Relaxed structures: TaNb2Co2Al7

A uniaxial stress strained TaNb2Co2Al7 along [010]. Positive strain is tensile. Indices refer to the conventional cell of the ordered crystal (Cm). The atoms and the rest of the lattice relaxed, so that the only stress is the imposed one.

TaNb2Co2Al7 (Cm), -1.5% uniaxial strain along [010], relaxed in r2SCAN (VASP):
{"group": "Cm", "cell": {"a": 13.511, "b": 5.325, "c": 4.914, "beta": 93.93}, "sites": [["Al", "2a", 0.0004, 0.5, 0.0063], ["Al", "2a", 0.152, 0, 0.3711], ["Al", "2a", 0.347, 0.5, 0.6295], ["Al", "4b", 0.1669, 0.2521, 0.8378], ["Al", "4b", 0.3335, 0.2487, 0.1595], ["Co", "4b", 0.4982, 0.2432, 0.5015], ["Nb", "2a", 0.0006, 0, 0.9982], ["Nb", "2a", 0.164, 0.5, 0.3426], ["Ta", "2a", 0.3389, 0, 0.6544]]}

TaNb2Co2Al7 (Cm), -1.5% uniaxial strain along [010], relaxed in PBEsol (VASP):
{"group": "Cm", "cell": {"a": 13.478, "b": 5.308, "c": 4.911, "beta": 94.03}, "sites": [["Al", "2a", 0.0004, 0.5, 0.0061], ["Al", "2a", 0.1521, 0, 0.3698], ["Al", "2a", 0.3475, 0.5, 0.6299], ["Al", "4b", 0.1663, 0.252, 0.8374], ["Al", "4b", 0.3336, 0.2487, 0.1598], ["Co", "4b", 0.4985, 0.2429, 0.5016], ["Nb", "2a", 0.0004, 0, 0.9994], ["Nb", "2a", 0.1638, 0.5, 0.3431], ["Ta", "2a", 0.3389, 0, 0.6541]]}

TaNb2Co2Al7 (Cm), -0.75% uniaxial strain along [010], relaxed in r2SCAN (VASP):
{"group": "Cm", "cell": {"a": 13.495, "b": 5.365, "c": 4.906, "beta": 93.74}, "sites": [["Al", "2a", 0.0004, 0.5, 0.0063], ["Al", "2a", 0.152, 0, 0.3716], ["Al", "2a", 0.347, 0.5, 0.6291], ["Al", "4b", 0.1669, 0.2521, 0.8381], ["Al", "4b", 0.3334, 0.2487, 0.1593], ["Co", "4b", 0.4981, 0.2429, 0.5016], ["Nb", "2a", 0.0006, 0, 0.9983], ["Nb", "2a", 0.1638, 0.5, 0.3429], ["Ta", "2a", 0.3391, 0, 0.6539]]}

TaNb2Co2Al7 (Cm), -0.75% uniaxial strain along [010], relaxed in PBEsol (VASP):
{"group": "Cm", "cell": {"a": 13.462, "b": 5.348, "c": 4.902, "beta": 93.85}, "sites": [["Al", "2a", 0.0004, 0.5, 0.0064], ["Al", "2a", 0.1521, 0, 0.3702], ["Al", "2a", 0.3475, 0.5, 0.6295], ["Al", "4b", 0.1664, 0.252, 0.8376], ["Al", "4b", 0.3335, 0.2487, 0.1594], ["Co", "4b", 0.4985, 0.2425, 0.5016], ["Nb", "2a", 0.0004, 0, 0.9996], ["Nb", "2a", 0.1636, 0.5, 0.3434], ["Ta", "2a", 0.3392, 0, 0.6536]]}

TaNb2Co2Al7 (Cm), +0.75% uniaxial strain along [010], relaxed in r2SCAN (VASP):
{"group": "Cm", "cell": {"a": 13.464, "b": 5.446, "c": 4.888, "beta": 93.39}, "sites": [["Al", "2a", 0.0003, 0.5, 0.0062], ["Al", "2a", 0.152, 0, 0.3726], ["Al", "2a", 0.3472, 0.5, 0.6282], ["Al", "4b", 0.1671, 0.2522, 0.8385], ["Al", "4b", 0.3332, 0.2487, 0.1588], ["Co", "4b", 0.4981, 0.2421, 0.5017], ["Nb", "2a", 0.0007, 0, 0.9984], ["Nb", "2a", 0.1633, 0.5, 0.3436], ["Ta", "2a", 0.3396, 0, 0.6529]]}

TaNb2Co2Al7 (Cm), +0.75% uniaxial strain along [010], relaxed in PBEsol (VASP):
{"group": "Cm", "cell": {"a": 13.432, "b": 5.429, "c": 4.884, "beta": 93.49}, "sites": [["Al", "2a", 0.0003, 0.5, 0.007], ["Al", "2a", 0.1521, 0, 0.3711], ["Al", "2a", 0.3477, 0.5, 0.6286], ["Al", "4b", 0.1665, 0.2522, 0.8379], ["Al", "4b", 0.3333, 0.2488, 0.1588], ["Co", "4b", 0.4984, 0.2417, 0.5017], ["Nb", "2a", 0.0005, 0, 0.9998], ["Nb", "2a", 0.1633, 0.5, 0.3441], ["Ta", "2a", 0.3398, 0, 0.6525]]}

TaNb2Co2Al7 (Cm), +1.5% uniaxial strain along [010], relaxed in r2SCAN (VASP):
{"group": "Cm", "cell": {"a": 13.449, "b": 5.487, "c": 4.879, "beta": 93.2}, "sites": [["Al", "2a", 0.0003, 0.5, 0.0059], ["Al", "2a", 0.1519, 0, 0.3732], ["Al", "2a", 0.3472, 0.5, 0.6278], ["Al", "4b", 0.1672, 0.2523, 0.8388], ["Al", "4b", 0.3332, 0.2488, 0.1586], ["Co", "4b", 0.4981, 0.2416, 0.5017], ["Nb", "2a", 0.0007, 0, 0.9984], ["Nb", "2a", 0.1631, 0.5, 0.3441], ["Ta", "2a", 0.3398, 0, 0.6525]]}

TaNb2Co2Al7 (Cm), +1.5% uniaxial strain along [010], relaxed in PBEsol (VASP):
{"group": "Cm", "cell": {"a": 13.417, "b": 5.469, "c": 4.875, "beta": 93.31}, "sites": [["Al", "2a", 0.0002, 0.5, 0.0069], ["Al", "2a", 0.152, 0, 0.3717], ["Al", "2a", 0.3478, 0.5, 0.6282], ["Al", "4b", 0.1666, 0.2522, 0.8382], ["Al", "4b", 0.3332, 0.2488, 0.1585], ["Co", "4b", 0.4984, 0.2411, 0.5017], ["Nb", "2a", 0.0005, 0, 0.9999], ["Nb", "2a", 0.1631, 0.5, 0.3445], ["Ta", "2a", 0.34, 0, 0.6519]]}

TaNb2Co2Al7 (Cm), +1.5% uniaxial strain along [010], other dimensions held, relaxed in r2SCAN (VASP):
{"group": "Cm", "cell": {"a": 13.48, "b": 5.487, "c": 4.897, "beta": 93.57}, "sites": [["Al", "2a", 0.0003, 0.5, 0.0067], ["Al", "2a", 0.1518, 0, 0.3733], ["Al", "2a", 0.3474, 0.5, 0.6275], ["Al", "4b", 0.1669, 0.2524, 0.8383], ["Al", "4b", 0.3334, 0.2487, 0.1588], ["Co", "4b", 0.498, 0.2415, 0.5019], ["Nb", "2a", 0.0007, 0, 0.9983], ["Nb", "2a", 0.1634, 0.5, 0.3435], ["Ta", "2a", 0.3398, 0, 0.6528]]}

TaNb2Co2Al7 (Cm), +1.5% uniaxial strain along [010], other dimensions held, relaxed in PBEsol (VASP):
{"group": "Cm", "cell": {"a": 13.447, "b": 5.469, "c": 4.893, "beta": 93.67}, "sites": [["Al", "2a", 0.0002, 0.5, 0.0074], ["Al", "2a", 0.152, 0, 0.3719], ["Al", "2a", 0.3479, 0.5, 0.6279], ["Al", "4b", 0.1663, 0.2523, 0.8378], ["Al", "4b", 0.3334, 0.2487, 0.1588], ["Co", "4b", 0.4983, 0.2409, 0.5018], ["Nb", "2a", 0.0005, 0, 0.9999], ["Nb", "2a", 0.1633, 0.5, 0.3441], ["Ta", "2a", 0.34, 0, 0.6522]]}
